Relaxed structures: AuSe

In AuSe, one Se atom in 18 was replaced by P, Cl or Sb. All runs used one cell of 36 atoms, in which the atoms and the lattice relaxed.

P substituting for Se in AuSe (C2/m), 1 in 18, relaxed in PBE+D3(BJ) (VASP):
36
Lattice="-1.9641 5.634 -5.99 1.9641 5.634 5.99 9.3437 0 -6.9048" pbc="T T T"
Au 7.381 5.634 -12.87
Se 5.575 5.634 -11.19
Au 6.471 3.762 -9.748
Au 6.471 7.506 -9.748
Se 7.365 5.634 -8.304
Au 5.53 5.634 -6.571
Au 1.901 3.944 -6.218
Au 1.901 7.324 -6.218
Se 7.538 3.761 -5.19
Se 7.538 7.507 -5.19
Se 3.737 1.852 -4.972
P 3.845 5.634 -4.951
Se 3.737 9.416 -4.972
Se 0.087 3.805 -4.525
Se 0.087 7.463 -4.525
Au 8.434 5.634 -3.751
Au 4.558 3.77 -3.554
Au 4.558 7.498 -3.554
Au 0.926 1.882 -3.122
Au 0.926 9.386 -3.122
Au 0.973 5.634 -3.034
Se 9.333 3.748 -2.324
Se 9.333 7.52 -2.324
Se 5.537 1.863 -2.051
Se 5.452 5.634 -2.145
Se 5.537 9.405 -2.051
Se 1.841 3.715 -1.625
Se 1.841 7.553 -1.625
Au 7.519 3.754 -0.651
Au 7.519 7.514 -0.651
Au 3.751 5.634 -0.331
Au 0.013 3.731 0.04
Au 0.013 7.537 0.04
Se 1.992 5.634 1.418
Au 6.612 5.634 2.484
Se 3.753 5.634 4.308

Cl substituting for Se in AuSe (C2/m), 1 in 18, relaxed in PBE+D3(BJ) (VASP):
36
Lattice="-2.1262 5.6042 -6.0734 2.1262 5.6042 6.0734 9.4252 0 -6.7691" pbc="T T T"
Se 5.472 5.604 -11.195
Au 2.605 5.604 -9.399
Se 7.308 5.604 -8.341
Au 5.58 5.604 -6.641
Au 5.574 1.884 -6.516
Au 5.574 9.325 -6.516
Se 7.623 3.762 -5.117
Se 7.623 7.447 -5.117
Se 3.845 1.893 -4.752
Cl 4.023 5.604 -4.809
Se 3.845 9.316 -4.752
Se -0.072 3.732 -4.606
Se -0.072 7.476 -4.606
Au 8.512 1.878 -3.685
Au 8.512 9.33 -3.685
Au 8.536 5.604 -3.645
Au 4.794 3.72 -3.267
Au 4.794 7.488 -3.267
Au 0.861 5.604 -3.193
Se 9.427 3.723 -2.209
Se 9.427 7.486 -2.209
Se 5.653 1.833 -1.86
Se 5.653 9.376 -1.86
Se 5.689 5.604 -1.802
Se 1.772 3.747 -1.747
Se 1.772 7.461 -1.747
Au 11.515 5.604 -0.735
Au 3.833 1.893 -0.215
Au 3.869 5.604 -0.156
Au 3.833 9.315 -0.215
Au -0.019 3.765 -0.053
Au -0.019 7.443 -0.053
Se 2.043 5.604 1.486
Au 2.965 3.735 2.913
Au 2.965 7.474 2.913
Se 3.874 5.604 4.344

Sb substituting for Se in AuSe (C2/m), 1 in 18, relaxed in PBE+D3(BJ) (VASP) (doubtful):
36
Lattice="-1.9432 5.6704 -6.0431 1.9432 5.6704 6.0431 9.2904 0 -6.9779" pbc="T T T"
Se 5.569 5.67 -11.345
Au 2.793 5.67 -9.427
Se 7.435 5.67 -8.526
Au 9.262 3.765 -6.984
Au 9.262 7.576 -6.984
Au 5.625 5.67 -6.739
Au 1.817 3.776 -6.328
Au 1.817 7.565 -6.328
Se 7.457 3.836 -5.285
Se 7.457 7.505 -5.285
Sb 3.623 5.67 -5.001
Se 3.816 1.813 -4.887
Se 3.816 9.528 -4.887
Se 0.022 3.782 -4.62
Se 0.022 7.559 -4.62
Au 8.373 1.9 -3.857
Au 8.373 9.441 -3.857
Au 8.356 5.67 -3.804
Au 4.619 3.702 -3.449
Au 4.619 7.639 -3.449
Au 0.966 5.67 -3.156
Se 9.227 3.771 -2.376
Se 9.227 7.569 -2.376
Se 5.411 5.67 -2.111
Se 5.65 1.835 -1.893
Se 5.65 9.506 -1.893
Se 1.785 3.715 -1.695
Se 1.785 7.626 -1.695
Au 7.493 3.827 -0.612
Au 7.493 7.513 -0.612
Au 3.703 5.67 -0.317
Se 1.931 5.67 1.398
Au 2.826 3.79 2.849
Au 2.826 7.551 2.849
Se 3.707 5.67 4.284
Au 1.945 5.67 6.012
